Relaxed structures from a DFT study of Pd on Si's site in Si3N4 (P31c)

They can include metastable forms and reference structures, such as a clean host or a free molecule. Learned potentials proposed many of the starting structures, and made any amorphous part.

A periodic cell (N48PdSi35, charge -2), relaxed in r2SCAN:
84
Lattice="3.8763 -6.7139 5.6197 -7.7525 0 5.6197 -3.8763 -6.7139 -5.6197" pbc="T T T"
N -3.836 -6.781 -3.979
N -2.662 -8.891 -2.61
N -2.627 -4.585 -2.602
N -6.375 -6.773 -2.539
N -4.996 -9.353 -1.269
N -1.017 -6.301 -1.284
N -1.152 -2.649 -1.284
Si -3.492 -8.439 -1.154
N -3.875 -6.71 -1.184
N -8.821 -6.37 -1.228
Si -5.513 -6.152 -1.154
Si -2.569 -5.569 -1.169
N -5.645 -4.418 -1.175
Si -6.155 -9.598 -0.005
Si -7.971 -7.257 0.009
Si -0.198 -7.193 -0.04
Si -5.234 -3.278 0.032
Si -2.303 -2.88 0.009
Pd -0.955 -10 0.218
N -2.596 -8.737 0.224
N -6.323 -6.746 0.241
N -2.683 -4.568 0.223
N -5.574 -9.028 1.548
N -8.767 -7.036 1.547
N -1.015 -6.988 1.506
N -1.679 -2.314 1.537
Si -10.292 -7.887 1.645
Si -2.515 -7.851 1.629
N -5.018 -4.083 1.557
Si 0.253 -11.784 1.708
Si -5.487 -7.292 1.657
N -3.862 -6.711 1.676
Si -3.551 -5.015 1.656
Si -1.629 -0.55 1.651
N -1.329 -11.274 1.781
N -3.917 -11.204 2.54
N -7.749 -4.466 2.454
N 0.002 -4.504 2.45
Si -4.115 -12.882 2.847
Si -5.242 -10.165 2.819
Si -7.962 -6.153 2.808
Si -0.207 -6.188 2.8
Si 1.598 -3.87 2.784
Si -6.182 -3.822 2.796
Si -9.11 -3.435 2.778
Si -1.312 -3.447 2.806
Si -2.341 -10.586 2.875
N -6.527 -11.311 3.027
N -2.62 -8.863 3.036
N 1.351 -6.887 3.031
N -6.305 -6.649 3.026
N -2.619 -4.59 3.037
N -6.546 -2.137 3.02
N 2.259 -4.603 4.082
N -4.958 -9.367 4.339
N -1.023 -6.41 4.347
N -5.542 -4.38 4.311
Si -3.523 -8.415 4.443
Si 2.22 -6.198 4.387
Si -6.523 -12.287 4.456
N -3.858 -6.711 4.462
Si -5.484 -6.108 4.458
Si -2.542 -5.584 4.456
Si -7.435 -1.725 4.454
N -7.53 -8.681 4.91
N -0.011 -8.963 5.32
N -3.849 -2.22 5.271
Si -6.184 -9.513 5.554
Si -0.219 -7.27 5.628
Si -5.197 -3.258 5.579
N -6.716 -11.199 5.829
N 1.425 -6.788 5.82
N -2.659 -4.573 5.84
N -6.48 -2.127 5.815
N -2.62 -8.808 5.852
N -6.304 -6.611 5.871
N -5.541 -9.024 7.105
N -5.023 -4.063 7.081
N -1.033 -7.015 7.169
Si -2.568 -7.818 7.27
Si -5.521 -7.291 7.252
N -3.886 -6.7 7.279
Si -3.588 -4.99 7.266
N -3.884 -6.767 10.08

A periodic cell (N48PdSi35, charge -2, atomic moments summing to 1.7 μB), relaxed in r2SCAN:
84
Lattice="3.8763 -6.7139 5.6197 -7.7525 0 5.6197 -3.8763 -6.7139 -5.6197" pbc="T T T"
N -3.858 -6.729 -3.986
N -2.692 -8.874 -2.601
N -6.341 -6.694 -2.585
N -2.574 -4.621 -2.584
N -5.038 -9.329 -1.286
N -8.779 -6.391 -1.268
N -1.029 -6.386 -1.256
N -1.141 -2.65 -1.273
Si -3.576 -8.378 -1.157
N -3.905 -6.658 -1.209
Si -5.524 -6.102 -1.163
Si -2.559 -5.584 -1.157
N -5.648 -4.376 -1.181
Pd -1.586 -10.201 -0.118
Si -6.169 -9.595 0.001
Si -0.236 -7.284 0.016
Si -7.967 -7.248 -0.001
Si -5.24 -3.241 0.029
Si -2.301 -2.885 0.002
N -6.328 -6.724 0.231
N -2.676 -4.565 0.232
N -2.821 -8.617 0.288
N -8.767 -7.044 1.544
N -1.058 -6.983 1.539
N -1.677 -2.308 1.531
N -5.605 -9.014 1.553
Si -10.307 -7.854 1.643
N -5.021 -4.047 1.55
Si -1.62 -0.555 1.64
Si 0.312 -11.721 1.671
Si -2.589 -7.78 1.677
Si -5.514 -7.277 1.661
N -3.915 -6.646 1.725
Si -3.568 -4.98 1.665
N -1.09 -10.844 1.802
N -3.861 -11.16 2.513
N -7.734 -4.487 2.487
N 0.003 -4.505 2.49
Si 1.594 -3.854 2.723
Si -4.097 -12.843 2.821
Si -5.223 -10.148 2.82
Si -7.983 -6.171 2.832
Si -0.22 -6.2 2.815
Si -6.179 -3.823 2.797
Si -9.087 -3.454 2.795
Si -1.328 -3.442 2.812
Si -2.291 -10.493 2.871
N -6.474 -11.334 3.018
N 1.333 -6.923 3.031
N -6.34 -6.689 3.049
N -2.628 -4.577 3.044
N -6.534 -2.141 3.026
N -2.673 -8.803 3.069
N 2.451 -4.699 3.873
Si 2.268 -6.261 4.347
N -5.55 -4.389 4.311
N -5.018 -9.346 4.354
N -1.032 -6.393 4.36
Si -6.465 -12.306 4.463
Si -3.576 -8.401 4.477
N -3.885 -6.695 4.493
Si -5.518 -6.123 4.471
Si -2.562 -5.575 4.469
Si -7.418 -1.741 4.459
N -7.672 -8.874 5.241
N 0 -8.939 5.324
N -3.85 -2.208 5.254
Si -6.215 -9.614 5.61
Si -0.214 -7.246 5.628
Si -5.191 -3.245 5.555
N 1.439 -6.734 5.814
N -6.482 -2.128 5.829
N -6.525 -11.313 5.86
N -2.631 -8.788 5.863
N -6.341 -6.673 5.868
N -2.667 -4.566 5.85
N -5.021 -4.045 7.046
N -5.509 -9.059 7.125
Si -5.53 -7.331 7.247
N -1.026 -6.995 7.163
Si -2.567 -7.803 7.283
N -3.903 -6.701 7.293
Si -3.599 -4.987 7.291
N -3.843 -6.79 10.085

A periodic cell (N48PdSi35), relaxed in r2SCAN:
84
Lattice="3.8763 -6.7139 5.6197 -7.7525 0 5.6197 -3.8763 -6.7139 -5.6197" pbc="T T T"
N -3.864 -6.758 -3.983
N -2.659 -8.875 -2.614
N -6.365 -6.74 -2.565
N -2.633 -4.583 -2.625
N -5.015 -9.346 -1.28
N -1.023 -6.308 -1.292
N -5.617 -4.41 -1.254
N -1.163 -2.626 -1.283
Si -3.529 -8.418 -1.187
N -3.886 -6.705 -1.198
N -8.811 -6.367 -1.248
Si -5.522 -6.145 -1.168
Si -2.583 -5.566 -1.185
Pd -1.011 -10.036 -0.092
Si -6.171 -9.592 -0.011
Si -7.978 -7.251 0.005
Si -0.208 -7.067 0.012
Si -5.238 -3.281 -0.001
Si -2.313 -2.882 0.002
N -2.551 -8.709 0.16
N -6.333 -6.729 0.23
N -2.686 -4.571 0.206
N -5.568 -9.025 1.531
N -8.789 -7.004 1.533
N -1.02 -6.975 1.536
N -5.033 -4.091 1.53
N -1.696 -2.328 1.537
N -1.273 -11.083 1.647
Si -10.302 -7.862 1.634
Si -2.527 -7.832 1.614
Si -5.5 -7.291 1.644
N -3.871 -6.718 1.64
Si -3.563 -5.014 1.637
Si 0.264 -11.772 1.676
Si -1.638 -0.594 1.661
N -0.027 -4.494 2.439
N -3.919 -11.205 2.5
N -7.749 -4.457 2.458
Si -4.114 -12.886 2.823
Si -2.354 -10.565 2.82
Si -5.242 -10.161 2.794
Si -0.224 -6.164 2.828
Si -7.966 -6.139 2.794
Si -6.177 -3.809 2.793
Si 1.536 -3.85 2.778
Si -1.352 -3.45 2.804
Si -9.1 -3.429 2.798
N -6.547 -11.287 3.024
N -2.64 -8.855 3
N 1.386 -6.78 3.027
N -6.324 -6.678 3.032
N -2.638 -4.6 3.028
N -6.553 -2.128 3.016
N -4.973 -9.355 4.323
N 1.996 -4.575 4.269
N -5.547 -4.375 4.314
Si -6.49 -12.295 4.425
Si -3.521 -8.404 4.422
N -3.867 -6.711 4.449
N -1.028 -6.403 4.358
Si -5.485 -6.101 4.443
Si -7.438 -1.712 4.448
Si 2.202 -6.233 4.451
Si -2.555 -5.583 4.452
N -7.537 -8.661 5.174
N -0.016 -8.964 5.3
N -3.869 -2.219 5.296
Si -6.097 -9.53 5.593
Si -0.235 -7.282 5.633
Si -5.214 -3.264 5.602
N -6.734 -11.18 5.775
N -2.627 -8.815 5.829
N 1.415 -6.809 5.849
N -2.676 -4.566 5.831
N -6.495 -2.117 5.819
N -6.303 -6.58 5.877
N -5.533 -9.005 7.132
N -5.04 -4.08 7.134
N -1.038 -7.025 7.163
Si -3.579 -4.996 7.249
Si -2.569 -7.827 7.256
Si -5.504 -7.261 7.253
N -3.875 -6.698 7.268
N -3.891 -6.731 10.077

A periodic cell (N48PdSi35, atomic moments summing to 1.6 μB), relaxed in r2SCAN:
84
Lattice="3.8763 -6.7139 5.6197 -7.7525 0 5.6197 -3.8763 -6.7139 -5.6197" pbc="T T T"
N -3.871 -6.751 -3.974
N -2.67 -8.878 -2.616
N -6.35 -6.712 -2.563
N -2.608 -4.6 -2.599
N -5.017 -9.352 -1.277
N -1.018 -6.332 -1.276
N -1.16 -2.633 -1.272
Si -3.532 -8.434 -1.18
N -3.875 -6.714 -1.177
N -8.811 -6.361 -1.238
Si -2.567 -5.58 -1.161
N -5.626 -4.41 -1.196
Si -5.513 -6.144 -1.146
Pd -1.064 -10.077 0.004
Si -6.171 -9.595 -0.004
Si -7.978 -7.252 0.01
Si -0.213 -7.132 0.01
Si -5.233 -3.269 0.032
Si -2.314 -2.888 0.008
N -2.599 -8.762 0.202
N -6.332 -6.739 0.238
N -2.684 -4.575 0.222
N -5.574 -9.027 1.542
N -8.789 -7.007 1.539
N -1.026 -7.012 1.535
N -1.698 -2.32 1.54
Si -10.306 -7.858 1.639
Si -2.543 -7.847 1.638
N -5.025 -4.084 1.553
Si 0.286 -11.776 1.714
Si -5.502 -7.295 1.655
N -3.873 -6.719 1.656
Si -3.563 -5.015 1.652
Si -1.642 -0.587 1.658
N -1.216 -11 1.76
N -0.031 -4.504 2.431
N -3.906 -11.194 2.521
N -7.743 -4.466 2.469
Si 1.537 -3.85 2.737
Si -4.111 -12.875 2.835
Si -5.245 -10.159 2.806
Si -0.228 -6.18 2.821
Si -7.968 -6.148 2.807
Si -6.177 -3.812 2.802
Si -1.35 -3.454 2.805
Si -9.09 -3.437 2.809
Si -2.36 -10.548 2.898
N -6.541 -11.296 3.028
N -2.646 -8.845 3.04
N 1.368 -6.823 3.027
N -6.325 -6.681 3.037
N -2.637 -4.601 3.037
N -6.551 -2.13 3.027
N 2.128 -4.576 4.137
N -4.979 -9.361 4.34
N -5.556 -4.383 4.32
Si -6.5 -12.299 4.434
N -1.028 -6.401 4.359
Si 2.217 -6.225 4.415
Si -3.534 -8.398 4.455
N -3.872 -6.706 4.464
Si -5.492 -6.107 4.451
Si -2.555 -5.582 4.461
Si -7.437 -1.72 4.457
N -7.559 -8.716 5.123
N -0.011 -8.952 5.317
N -3.867 -2.218 5.288
Si -6.122 -9.543 5.597
Si -0.227 -7.264 5.638
Si -5.212 -3.259 5.588
N -6.761 -11.196 5.797
N 1.421 -6.758 5.846
N -2.671 -4.567 5.84
N -6.494 -2.116 5.826
N -2.626 -8.808 5.852
N -6.31 -6.632 5.867
N -5.541 -9.029 7.137
N -5.042 -4.081 7.101
N -1.034 -7.013 7.174
Si -2.567 -7.819 7.273
Si -5.511 -7.287 7.257
N -3.885 -6.7 7.28
Si -3.586 -4.995 7.254
N -3.887 -6.747 10.079

A periodic cell (N48PdSi35, charge +2), relaxed in r2SCAN:
84
Lattice="3.8763 -6.7139 5.6197 -7.7525 0 5.6197 -3.8763 -6.7139 -5.6197" pbc="T T T"
N -3.873 -6.739 -3.974
N -2.651 -8.867 -2.612
N -6.331 -6.685 -2.581
N -2.602 -4.601 -2.593
N -1.752 -11.251 -1.433
N -5.021 -9.353 -1.28
N -1.022 -6.364 -1.281
N -1.155 -2.62 -1.264
Si -3.547 -8.441 -1.196
N -3.864 -6.728 -1.175
N -8.79 -6.359 -1.249
Si -5.502 -6.15 -1.15
Si -2.564 -5.588 -1.155
N -5.587 -4.407 -1.239
Pd -1.079 -10.117 -0.029
Si -6.173 -9.598 -0.004
Si -7.971 -7.253 0.006
Si -0.235 -7.101 0.034
Si -5.215 -3.267 0.025
Si -2.307 -2.896 0.009
N -2.588 -8.796 0.199
N -6.327 -6.732 0.23
N -2.673 -4.583 0.221
N -5.562 -9.028 1.533
N -8.793 -6.99 1.528
N -5.023 -4.098 1.539
N -1.699 -2.318 1.54
Si -10.296 -7.851 1.633
Si -5.5 -7.299 1.645
N -1.025 -7.016 1.554
N -3.865 -6.732 1.644
Si -3.561 -5.022 1.648
Si 0.339 -11.787 1.708
N -1.151 -10.874 1.723
Si -2.543 -7.847 1.657
Si -1.64 -0.596 1.658
N -0.035 -4.495 2.449
N -3.899 -11.192 2.501
N -7.742 -4.471 2.479
Si 1.516 -3.827 2.706
Si -4.101 -12.879 2.822
Si -5.244 -10.154 2.795
Si -7.962 -6.153 2.8
Si -0.242 -6.164 2.84
Si -6.168 -3.821 2.799
Si -9.073 -3.438 2.834
Si -1.371 -3.45 2.807
Si -2.38 -10.528 2.898
N -6.539 -11.29 3.029
N -2.651 -8.84 3.049
N -6.33 -6.705 3.032
N 1.394 -6.744 3.021
N -2.64 -4.608 3.035
N -6.541 -2.14 3.028
N -4.986 -9.359 4.342
N -5.556 -4.393 4.327
Si -6.47 -12.316 4.411
N -1.026 -6.4 4.368
Si 2.248 -6.257 4.434
Si -5.495 -6.116 4.432
Si -3.534 -8.388 4.466
N -3.877 -6.705 4.465
Si -2.558 -5.583 4.463
Si -7.42 -1.732 4.459
N 0.004 -8.95 5.31
N -7.587 -8.768 5.277
N -3.866 -2.221 5.297
Si -6.067 -9.572 5.629
Si -0.224 -7.267 5.639
Si -5.207 -3.268 5.593
N -6.763 -11.207 5.779
N -2.62 -8.821 5.848
N -6.317 -6.687 5.849
N 1.429 -6.742 5.847
N -2.67 -4.569 5.841
N -6.492 -2.126 5.838
N -5.044 -4.106 7.116
N -5.541 -9.027 7.164
N -1.025 -7.021 7.171
Si -3.572 -5.007 7.25
Si -2.553 -7.833 7.273
Si -5.49 -7.283 7.26
N -3.872 -6.71 7.277
N -3.868 -6.748 10.081

A periodic cell (N48PdSi35, charge -4), relaxed in r2SCAN:
84
Lattice="3.8763 -6.7139 5.6197 -7.7525 0 5.6197 -3.8763 -6.7139 -5.6197" pbc="T T T"
N -3.728 -6.795 -4.077
Si -5.464 -6.986 -3.961
N -2.657 -8.862 -2.604
N -2.634 -4.551 -2.619
N -6.448 -6.88 -2.475
N -1.616 -11.234 -1.435
N -5.012 -9.325 -1.289
N -8.823 -6.459 -1.276
N -1.039 -6.351 -1.288
N -1.153 -2.618 -1.284
Si -3.536 -8.372 -1.174
N -3.909 -6.645 -1.244
Si -5.541 -6.088 -1.205
Si -2.582 -5.541 -1.197
N -5.668 -4.35 -1.217
Si -6.139 -9.593 -0.013
Si -7.945 -7.269 -0.02
Si -0.241 -7.288 -0.019
Si -5.26 -3.246 0.001
Si -2.299 -2.814 0.027
N -2.735 -8.627 0.217
N -6.321 -6.707 0.227
N -2.677 -4.53 0.208
Pd -1.299 -10.236 0.681
N -5.582 -9.013 1.543
N -8.713 -7.081 1.536
N -1.05 -6.957 1.516
N -5.033 -4.044 1.539
N -1.671 -2.226 1.527
Si 0.299 -11.756 1.603
Si -10.252 -7.904 1.623
Si -2.567 -7.817 1.628
Si -5.494 -7.267 1.641
Si -3.559 -4.969 1.637
N -3.893 -6.643 1.692
N -1.377 -11.831 1.985
N -3.918 -11.21 2.54
N -7.748 -4.471 2.488
N 0.003 -4.458 2.467
Si -2.295 -10.554 2.734
Si -4.117 -12.903 2.838
Si -5.227 -10.15 2.827
Si -7.974 -6.167 2.81
Si -0.221 -6.145 2.781
Si -6.185 -3.808 2.796
Si 1.606 -3.836 2.844
Si -9.109 -3.422 2.785
Si -1.327 -3.376 2.771
N -6.509 -11.315 3.024
N -2.715 -8.817 3.036
N 1.364 -6.804 2.999
N -6.324 -6.668 3.03
N -2.624 -4.551 3.02
N -6.551 -2.126 3.012
N -5.027 -9.321 4.339
N -1.033 -6.382 4.33
N -5.536 -4.383 4.306
Si -3.579 -8.402 4.445
Si 2.233 -6.145 4.376
Si -2.556 -5.563 4.433
Si -6.457 -12.302 4.461
N -3.878 -6.684 4.472
Si -5.509 -6.116 4.456
Si -7.433 -1.702 4.454
N -7.653 -8.857 5.208
N -0.027 -8.939 5.304
N -3.837 -2.239 5.277
Si -6.225 -9.599 5.602
Si -0.221 -7.249 5.605
Si -5.184 -3.273 5.586
N -6.384 -11.321 5.848
N -2.649 -8.788 5.844
N 1.416 -6.782 5.762
N -6.34 -6.631 5.85
N -2.658 -4.566 5.834
N -6.462 -2.149 5.794
N -5.513 -9.018 7.119
N -1.049 -6.998 7.136
N -5.021 -4.061 7.112
Si -5.533 -7.29 7.229
Si -2.579 -7.806 7.257
N -3.896 -6.688 7.262
Si -3.575 -4.987 7.27
N -3.876 -6.739 10.044

A periodic cell (N48PdSi35, charge -3, atomic moments summing to 0.9 μB), relaxed in r2SCAN:
84
Lattice="3.8763 -6.7139 5.6197 -7.7525 0 5.6197 -3.8763 -6.7139 -5.6197" pbc="T T T"
Si -5.462 -7.02 -3.97
N -3.729 -6.84 -4.034
N -2.636 -8.878 -2.596
N -2.617 -4.56 -2.605
N -6.423 -6.822 -2.502
N -1.582 -11.263 -1.478
N -5.005 -9.319 -1.288
N -8.811 -6.414 -1.26
N -1.035 -6.351 -1.28
N -1.15 -2.624 -1.278
Si -3.545 -8.353 -1.204
N -3.911 -6.634 -1.245
Si -5.54 -6.082 -1.194
Si -2.574 -5.543 -1.173
N -5.644 -4.347 -1.24
Si -6.137 -9.59 -0.013
Si -7.947 -7.262 -0.016
Si -0.266 -7.273 0.005
Si -5.254 -3.245 -0.005
Si -2.298 -2.817 0.031
N -2.71 -8.533 0.19
N -6.321 -6.702 0.226
N -2.672 -4.529 0.22
Pd -1.505 -10.164 0.49
N -5.571 -9.011 1.54
N -8.72 -7.073 1.537
N -1.053 -6.947 1.54
N -5.035 -4.049 1.531
N -1.677 -2.226 1.534
Si -10.234 -7.934 1.627
Si -5.498 -7.266 1.642
Si -3.561 -4.964 1.646
Si 0.364 -11.851 1.654
Si -2.569 -7.79 1.652
N -3.9 -6.638 1.701
N -1.303 -11.723 1.868
N -3.899 -11.194 2.52
N -7.745 -4.478 2.484
N 0.004 -4.461 2.473
Si -2.276 -10.542 2.726
Si -4.115 -12.883 2.835
Si -5.225 -10.15 2.823
Si -7.971 -6.17 2.816
Si -0.218 -6.144 2.8
Si 1.609 -3.85 2.821
Si -6.182 -3.814 2.792
Si -9.093 -3.425 2.794
Si -1.328 -3.383 2.776
N -6.503 -11.318 3.025
N -2.709 -8.818 3.039
N 1.362 -6.815 3.002
N -6.329 -6.684 3.034
N -2.626 -4.55 3.029
N -6.547 -2.133 3.015
N -1.032 -6.382 4.341
N -5.534 -4.394 4.301
N -5.046 -9.329 4.351
Si 2.242 -6.172 4.37
Si -2.557 -5.566 4.44
Si -6.474 -12.3 4.463
Si -3.583 -8.407 4.456
N -3.88 -6.692 4.476
Si -5.512 -6.126 4.456
Si -7.426 -1.717 4.458
N -7.71 -8.878 5.283
N -0.023 -8.936 5.306
N -3.834 -2.231 5.271
Si -6.236 -9.598 5.619
Si -0.22 -7.249 5.614
Si -5.173 -3.281 5.574
N -2.649 -8.795 5.847
N 1.42 -6.777 5.768
N -6.347 -6.67 5.841
N -2.657 -4.563 5.836
N -6.454 -2.16 5.796
N -6.498 -11.307 5.865
N -5.52 -9.029 7.126
N -1.046 -6.999 7.147
N -5.018 -4.072 7.098
Si -5.533 -7.298 7.233
Si -2.575 -7.811 7.262
N -3.896 -6.695 7.268
Si -3.572 -4.993 7.268
N -3.869 -6.755 10.061

A periodic cell (N48PdSi35, charge -1, atomic moments summing to 0.8 μB), relaxed in r2SCAN:
84
Lattice="3.8763 -6.7139 5.6197 -7.7525 0 5.6197 -3.8763 -6.7139 -5.6197" pbc="T T T"
N -3.851 -6.775 -3.977
N -2.66 -8.885 -2.612
N -2.618 -4.594 -2.604
N -6.365 -6.759 -2.546
N -1.711 -11.277 -1.455
N -5.002 -9.355 -1.274
N -1.013 -6.309 -1.284
N -1.156 -2.638 -1.283
Si -3.506 -8.438 -1.166
N -3.871 -6.714 -1.181
N -8.814 -6.369 -1.23
Si -5.511 -6.154 -1.152
Si -2.564 -5.575 -1.168
N -5.635 -4.421 -1.185
Si -6.157 -9.599 -0.004
Si -7.971 -7.259 0.013
Si -0.193 -7.176 -0.038
Si -5.231 -3.28 0.03
Si -2.305 -2.888 0.007
Pd -0.999 -10.051 0.088
N -2.584 -8.755 0.207
N -6.323 -6.75 0.239
N -2.679 -4.576 0.221
N -5.566 -9.031 1.545
N -8.776 -7.022 1.543
N -0.998 -7.025 1.515
N -1.684 -2.325 1.537
Si -10.295 -7.875 1.642
Si -2.522 -7.854 1.628
N -5.016 -4.086 1.557
Si 0.26 -11.787 1.715
Si -5.488 -7.296 1.654
N -3.859 -6.72 1.661
Si -3.552 -5.019 1.653
Si -1.633 -0.579 1.661
N -1.286 -11.171 1.77
N -0.007 -4.505 2.443
N -3.912 -11.208 2.53
N -7.745 -4.461 2.458
Si -4.11 -12.886 2.842
Si -5.237 -10.166 2.813
Si -0.21 -6.186 2.805
Si -7.96 -6.147 2.804
Si 1.574 -3.857 2.774
Si -6.176 -3.819 2.801
Si -1.326 -3.454 2.805
Si -9.103 -3.436 2.789
Si -2.347 -10.581 2.883
N -6.533 -11.303 3.03
N -2.625 -8.863 3.031
N 1.383 -6.819 3.029
N -6.306 -6.655 3.024
N -2.619 -4.602 3.035
N -6.546 -2.134 3.025
N -4.952 -9.37 4.338
N -1.017 -6.411 4.349
N -5.544 -4.383 4.32
Si -6.504 -12.291 4.448
Si -3.517 -8.412 4.443
Si 2.22 -6.2 4.422
N -3.857 -6.714 4.46
Si -5.481 -6.111 4.451
Si -2.541 -5.589 4.457
Si -7.435 -1.72 4.455
N -7.531 -8.69 4.945
N -0.007 -8.964 5.316
N -3.856 -2.225 5.289
Si -6.155 -9.513 5.556
Si -0.22 -7.275 5.633
Si -5.204 -3.265 5.592
N -6.751 -11.186 5.811
N 1.426 -6.784 5.838
N -2.658 -4.574 5.839
N -6.486 -2.125 5.821
N -2.617 -8.811 5.851
N -6.298 -6.629 5.864
N -5.559 -9.023 7.119
N -5.029 -4.082 7.103
N -1.029 -7.019 7.17
Si -2.561 -7.824 7.271
Si -5.508 -7.284 7.253
N -3.877 -6.704 7.276
Si -3.576 -4.998 7.258
N -3.884 -6.75 10.083

A periodic cell (N48PdSi35, charge -1, atomic moments summing to 2.5 μB), relaxed in r2SCAN:
84
Lattice="3.8763 -6.7139 5.6197 -7.7525 0 5.6197 -3.8763 -6.7139 -5.6197" pbc="T T T"
N -3.852 -6.746 -3.987
N -2.69 -8.883 -2.616
N -6.332 -6.708 -2.579
N -2.567 -4.618 -2.584
N -5.038 -9.346 -1.299
N -8.782 -6.398 -1.267
N -1.012 -6.381 -1.266
N -1.141 -2.637 -1.272
Si -3.569 -8.408 -1.179
N -3.885 -6.685 -1.203
Si -5.512 -6.125 -1.157
Si -2.549 -5.592 -1.157
N -5.639 -4.397 -1.188
Pd -1.257 -10.131 -0.054
Si -6.163 -9.603 -0.006
Si -7.964 -7.26 0.002
Si -0.193 -7.215 0.011
Si -5.23 -3.259 0.027
Si -2.302 -2.892 0
N -2.759 -8.713 0.236
N -6.322 -6.741 0.231
N -2.671 -4.577 0.225
N -5.583 -9.028 1.543
N -8.765 -7.035 1.542
N -1.04 -7.019 1.523
N -5.015 -4.066 1.549
N -1.69 -2.316 1.53
Si -10.297 -7.86 1.639
Si -2.571 -7.828 1.635
Si -1.62 -0.577 1.645
Si 0.339 -11.759 1.69
Si -5.501 -7.294 1.656
N -3.89 -6.688 1.683
Si -3.562 -5.005 1.654
N -1.112 -10.928 1.799
N -0.039 -4.511 2.407
N -3.875 -11.188 2.504
N -7.722 -4.483 2.488
Si 1.529 -3.856 2.711
Si -4.088 -12.871 2.82
Si -5.223 -10.159 2.81
Si -7.964 -6.166 2.821
Si -0.225 -6.196 2.799
Si -6.165 -3.817 2.803
Si -1.352 -3.456 2.795
Si -9.069 -3.449 2.807
Si -2.315 -10.53 2.879
N -6.51 -11.311 3.036
N -2.65 -8.832 3.042
N 1.359 -6.868 3.015
N -6.321 -6.693 3.044
N -2.64 -4.595 3.041
N -6.535 -2.135 3.026
N 2.137 -4.619 4.065
N -4.973 -9.367 4.344
N -1.019 -6.396 4.349
N -5.538 -4.388 4.318
Si 2.229 -6.246 4.383
Si -6.455 -12.311 4.457
Si -3.539 -8.407 4.456
N -3.867 -6.709 4.474
Si -5.492 -6.118 4.459
Si -2.551 -5.585 4.46
Si -7.422 -1.721 4.456
N -7.55 -8.797 5.206
N 0.001 -8.951 5.309
N -3.853 -2.224 5.279
Si -6.123 -9.606 5.614
Si -0.215 -7.261 5.624
Si -5.196 -3.261 5.581
N -6.554 -11.29 5.849
N 1.436 -6.756 5.83
N -2.659 -4.575 5.847
N -6.48 -2.123 5.825
N -2.616 -8.799 5.852
N -6.307 -6.634 5.874
N -5.492 -9.046 7.136
N -5.028 -4.073 7.092
Si -5.503 -7.31 7.247
N -1.02 -7.01 7.161
Si -2.556 -7.817 7.274
N -3.878 -6.701 7.285
Si -3.576 -4.996 7.27
N -3.868 -6.752 10.074

A periodic cell (N48PdSi35, charge +1, atomic moments summing to 0.8 μB), relaxed in r2SCAN:
84
Lattice="3.8763 -6.7139 5.6197 -7.7525 0 5.6197 -3.8763 -6.7139 -5.6197" pbc="T T T"
N -3.869 -6.75 -3.983
N -2.652 -8.867 -2.617
N -6.344 -6.707 -2.579
N -2.618 -4.588 -2.614
N -5.014 -9.344 -1.288
N -8.801 -6.359 -1.254
N -1.02 -6.332 -1.294
N -1.158 -2.622 -1.281
Si -3.534 -8.426 -1.193
N -3.875 -6.714 -1.192
Si -5.511 -6.143 -1.162
Si -2.574 -5.576 -1.176
N -5.601 -4.406 -1.246
Pd -1.048 -10.073 -0.067
Si -6.17 -9.593 -0.016
Si -7.974 -7.249 -0.001
Si -0.219 -7.08 0.015
Si -5.226 -3.268 0.007
Si -2.309 -2.887 -0.001
N -2.571 -8.756 0.178
N -6.33 -6.729 0.224
N -2.678 -4.574 0.206
N -5.565 -9.024 1.525
N -8.789 -6.994 1.524
N -1.021 -6.991 1.537
N -5.027 -4.09 1.528
N -1.696 -2.323 1.532
Si -10.297 -7.855 1.627
Si -2.534 -7.835 1.627
Si -5.498 -7.293 1.638
N -3.867 -6.721 1.636
Si -3.561 -5.015 1.635
Si 0.305 -11.783 1.688
N -1.221 -10.989 1.675
Si -1.639 -0.597 1.656
N -0.028 -4.49 2.439
N -3.907 -11.197 2.496
N -7.743 -4.461 2.463
Si 1.53 -3.834 2.735
Si -4.106 -12.88 2.818
Si -5.243 -10.155 2.787
Si -0.229 -6.161 2.827
Si -7.96 -6.143 2.791
Si -6.17 -3.81 2.79
Si -9.085 -3.43 2.807
Si -1.362 -3.449 2.801
Si -2.368 -10.545 2.863
N -6.543 -11.287 3.02
N -2.64 -8.846 3.016
N 1.393 -6.76 3.02
N -6.324 -6.69 3.026
N -2.637 -4.604 3.024
N -6.546 -2.13 3.017
N 2.061 -4.557 4.22
N -4.98 -9.353 4.324
N -5.55 -4.382 4.313
Si -6.48 -12.301 4.413
Si -3.524 -8.396 4.436
N -3.869 -6.708 4.449
N -1.025 -6.398 4.355
Si 2.227 -6.244 4.44
Si -5.486 -6.105 4.431
Si -7.428 -1.72 4.448
Si -2.555 -5.581 4.451
N -7.563 -8.71 5.21
N -0.004 -8.951 5.301
N -3.865 -2.217 5.29
Si -6.082 -9.548 5.602
Si -0.23 -7.269 5.631
Si -5.209 -3.263 5.589
N -6.75 -11.189 5.774
N -2.624 -8.813 5.834
N 1.422 -6.767 5.848
N -2.67 -4.565 5.829
N -6.493 -2.12 5.822
N -6.308 -6.631 5.856
N -5.536 -9.014 7.139
N -5.041 -4.089 7.116
Si -5.497 -7.269 7.249
N -1.031 -7.018 7.163
Si -3.575 -4.998 7.241
Si -2.56 -7.827 7.26
N -3.873 -6.7 7.266
N -3.878 -6.737 10.073
